Relaxed structures: Pb2SSe

One point defect at a time was put into Pb2SSe: Se-on-S antisite; S-on-Se antisite. The perfect cell has 36 atoms. Its lattice was held, and the atoms relaxed.

A neutral Se-on-S antisite in Pb2SSe (P3m1), 36-atom cell, relaxed in PBEsol (Quantum ESPRESSO):
{"group": "R3m", "cell": {"a": 15.121, "c": 18.056}, "sites": [["Pb", "3a", 0, 0, 0.2418], ["Pb", "3a", 0, 0, 0.5724], ["Pb", "3a", 0, 0, 0.9132], ["Pb", "9b", 0.105, 0.5525, 0.4094], ["Pb", "9b", 0.1106, 0.5553, 0.7428], ["Pb", "9b", 0.1108, 0.2216, 0.4092], ["Pb", "18c", 0.0001, 0.3333, 0.2422], ["S", "3a", 0, 0, 0.0777], ["S", "3a", 0, 0, 0.4081], ["S", "18c", 0.0022, 0.3345, 0.0764], ["Se", "3a", 0, 0, 0.743], ["Se", "9b", 0.111, 0.5555, 0.9096], ["Se", "9b", 0.111, 0.5555, 0.5762], ["Se", "9b", 0.1111, 0.5555, 0.2429]]}

A neutral S-on-Se antisite in Pb2SSe (P3m1), 36-atom cell, relaxed in PBEsol (Quantum ESPRESSO):
{"group": "R3m", "cell": {"a": 15.121, "c": 18.056}, "sites": [["Pb", "3a", 0, 0, 0.1868], ["Pb", "3a", 0, 0, 0.5234], ["Pb", "3a", 0, 0, 0.8509], ["Pb", "9b", 0.2163, 0.1081, 0.6866], ["Pb", "9b", 0.2219, 0.4438, 0.6863], ["Pb", "9b", 0.2222, 0.4444, 0.02], ["Pb", "18c", 0, 0.3332, 0.5205], ["S", "3a", 0, 0, 0.6874], ["S", "9b", 0.2218, 0.1109, 0.5211], ["S", "9b", 0.2219, 0.111, 0.8542], ["S", "9b", 0.2221, 0.1111, 0.1876], ["Se", "3a", 0, 0, 0.0194], ["Se", "3a", 0, 0, 0.3553], ["Se", "18c", 0.0022, 0.3343, 0.3541]]}
